Relaxed structures: LuOF

In LuOF, a fraction x of the F atoms was replaced by H. Every composition used one cell of 24 atoms with 8 of these sites, and the atoms and the lattice relaxed.

LuOF (R-3m), relaxed in HSE06:
{"group": "R-3m", "cell": {"a": 3.734, "c": 18.678}, "sites": [["F", "6c", 0, 0, 0.3695], ["Lu", "6c", 0, 0, 0.2408], ["O", "6c", 0, 0, 0.1214]]}

LuOF (R-3m), relaxed in r2SCAN+rVV10:
{"group": "R-3m", "cell": {"a": 3.711, "c": 18.484}, "sites": [["F", "6c", 0, 0, 0.3691], ["Lu", "6c", 0, 0, 0.2413], ["O", "6c", 0, 0, 0.1209]]}

Lu8O8H3F5 (R3m), relaxed in PBEsol:
{"group": "R3m", "cell": {"a": 7.382, "c": 18.389}, "sites": [["F", "3a", 0, 0, 0.1332], ["F", "3a", 0, 0, 0.8684], ["F", "9b", 0.1706, 0.3412, 0.2013], ["H", "9b", 0.1675, 0.335, 0.4616], ["Lu", "3a", 0, 0, 0.259], ["Lu", "3a", 0, 0, 0.7427], ["Lu", "9b", 0.001, 0.5005, 0.259], ["Lu", "9b", 0.168, 0.336, 0.0757], ["O", "3a", 0, 0, 0.3807], ["O", "3a", 0, 0, 0.622], ["O", "9b", 0.1672, 0.3344, 0.7131], ["O", "9b", 0.1677, 0.3354, 0.9539]]}

Lu8O8H3F5 (R3m), relaxed in r2SCAN:
{"group": "R3m", "cell": {"a": 7.412, "c": 18.44}, "sites": [["F", "3a", 0, 0, 0.1316], ["F", "3a", 0, 0, 0.8669], ["F", "9b", 0.0068, 0.5034, 0.132], ["H", "9b", 0.0017, 0.5009, 0.8712], ["Lu", "3a", 0, 0, 0.2572], ["Lu", "3a", 0, 0, 0.7413], ["Lu", "9b", 0.0023, 0.5011, 0.2575], ["Lu", "9b", 0.1671, 0.3342, 0.0747], ["O", "3a", 0, 0, 0.3783], ["O", "3a", 0, 0, 0.6193], ["O", "9b", 0.001, 0.5005, 0.6202], ["O", "9b", 0.0019, 0.5009, 0.3796]]}

Lu8O8H3F5 (R3m), relaxed in r2SCAN+rVV10:
{"group": "R3m", "cell": {"a": 7.39, "c": 18.354}, "sites": [["F", "3a", 0, 0, 0.367], ["F", "3a", 0, 0, 0.6317], ["F", "9b", 0.006, 0.503, 0.632], ["H", "9b", 0.0014, 0.5007, 0.3709], ["Lu", "3a", 0, 0, 0.2414], ["Lu", "3a", 0, 0, 0.7571], ["Lu", "9b", 0.0022, 0.5011, 0.7574], ["Lu", "9b", 0.1671, 0.3341, 0.575], ["O", "3a", 0, 0, 0.1192], ["O", "3a", 0, 0, 0.8786], ["O", "9b", 0.0007, 0.5004, 0.12], ["O", "9b", 0.0016, 0.5008, 0.8797]]}

Lu8O8H5F3 (R3m), relaxed in PBEsol:
{"group": "R3m", "cell": {"a": 7.356, "c": 18.22}, "sites": [["F", "9b", 0.167, 0.334, 0.2004], ["H", "3a", 0, 0, 0.1298], ["H", "3a", 0, 0, 0.8699], ["H", "9b", 0.1709, 0.3418, 0.4643], ["Lu", "3a", 0, 0, 0.258], ["Lu", "3a", 0, 0, 0.744], ["Lu", "9b", 0.0016, 0.5008, 0.7429], ["Lu", "9b", 0.1679, 0.3358, 0.5908], ["O", "3a", 0, 0, 0.3812], ["O", "3a", 0, 0, 0.6205], ["O", "9b", 0.0001, 0.5, 0.6198], ["O", "9b", 0.1671, 0.3343, 0.714]]}

Lu8O8H5F3 (R3m), relaxed in r2SCAN:
{"group": "R3m", "cell": {"a": 7.388, "c": 18.289}, "sites": [["F", "9b", 0.0009, 0.5005, 0.1328], ["H", "3a", 0, 0, 0.1302], ["H", "3a", 0, 0, 0.8698], ["H", "9b", 0.0083, 0.5041, 0.8688], ["Lu", "3a", 0, 0, 0.2559], ["Lu", "3a", 0, 0, 0.7423], ["Lu", "9b", 0.0021, 0.5011, 0.7427], ["Lu", "9b", 0.1674, 0.3348, 0.5904], ["O", "3a", 0, 0, 0.3796], ["O", "3a", 0, 0, 0.6187], ["O", "9b", 0.0001, 0.5001, 0.3803], ["O", "9b", 0.0011, 0.5006, 0.6194]]}

Lu8O8H5F3 (R3m), relaxed in r2SCAN+rVV10:
{"group": "R3m", "cell": {"a": 7.367, "c": 18.209}, "sites": [["F", "9b", 0.1671, 0.3342, 0.7006], ["H", "3a", 0, 0, 0.3695], ["H", "3a", 0, 0, 0.6304], ["H", "9b", 0.1706, 0.3411, 0.9646], ["Lu", "3a", 0, 0, 0.2443], ["Lu", "3a", 0, 0, 0.7574], ["Lu", "9b", 0.0014, 0.5007, 0.243], ["Lu", "9b", 0.1677, 0.3354, 0.0904], ["O", "3a", 0, 0, 0.1203], ["O", "3a", 0, 0, 0.8813], ["O", "9b", 0, 0.5, 0.1196], ["O", "9b", 0.1672, 0.3343, 0.2141]]}

Lu8O8H7F (R3m), relaxed in PBEsol:
{"group": "R3m", "cell": {"a": 7.321, "c": 18.015}, "sites": [["F", "3a", 0, 0, 0.1341], ["H", "3a", 0, 0, 0.8673], ["H", "9b", 0.1669, 0.3337, 0.4653], ["H", "9b", 0.1708, 0.3416, 0.2013], ["Lu", "3a", 0, 0, 0.2573], ["Lu", "3a", 0, 0, 0.7445], ["Lu", "9b", 0.0014, 0.5007, 0.2552], ["Lu", "9b", 0.1677, 0.3353, 0.0775], ["O", "3a", 0, 0, 0.3819], ["O", "3a", 0, 0, 0.6186], ["O", "9b", 0.0008, 0.5004, 0.3811], ["O", "9b", 0.167, 0.334, 0.9517]]}

Lu8O8H7F (R3m), relaxed in r2SCAN:
{"group": "R3m", "cell": {"a": 7.356, "c": 18.105}, "sites": [["F", "3a", 0, 0, 0.366], ["H", "3a", 0, 0, 0.6327], ["H", "9b", 0.0007, 0.5003, 0.3678], ["H", "9b", 0.008, 0.504, 0.6323], ["Lu", "3a", 0, 0, 0.2427], ["Lu", "3a", 0, 0, 0.7555], ["Lu", "9b", 0.0017, 0.5009, 0.7558], ["Lu", "9b", 0.1673, 0.3347, 0.5781], ["O", "3a", 0, 0, 0.1181], ["O", "3a", 0, 0, 0.8812], ["O", "9b", 0.0008, 0.5004, 0.8816], ["O", "9b", 0.167, 0.3339, 0.4522]]}

Lu8O8H7F (R3m), relaxed in r2SCAN+rVV10:
{"group": "R3m", "cell": {"a": 7.335, "c": 18.032}, "sites": [["F", "3a", 0, 0, 0.6339], ["H", "3a", 0, 0, 0.3673], ["H", "9b", 0.167, 0.3339, 0.9655], ["H", "9b", 0.1705, 0.3409, 0.7011], ["Lu", "3a", 0, 0, 0.2446], ["Lu", "3a", 0, 0, 0.7572], ["Lu", "9b", 0.0013, 0.5006, 0.7551], ["Lu", "9b", 0.1675, 0.335, 0.5776], ["O", "3a", 0, 0, 0.1186], ["O", "3a", 0, 0, 0.882], ["O", "9b", 0.0007, 0.5003, 0.8812], ["O", "9b", 0.167, 0.334, 0.4517]]}

LuOH (R-3m), relaxed in HSE06:
{"group": "R-3m", "cell": {"a": 3.683, "c": 18.097}, "sites": [["H", "6c", 0, 0, 0.3673], ["Lu", "6c", 0, 0, 0.2445], ["O", "6c", 0, 0, 0.1182]]}

LuOH (R-3m), relaxed in PBEsol:
{"group": "R-3m", "cell": {"a": 3.65, "c": 17.906}, "sites": [["H", "6c", 0, 0, 0.3674], ["Lu", "6c", 0, 0, 0.245], ["O", "6c", 0, 0, 0.118]]}

LuOH (R-3m), relaxed in r2SCAN+rVV10:
{"group": "R-3m", "cell": {"a": 3.658, "c": 17.934}, "sites": [["H", "6c", 0, 0, 0.3673], ["Lu", "6c", 0, 0, 0.2451], ["O", "6c", 0, 0, 0.118]]}
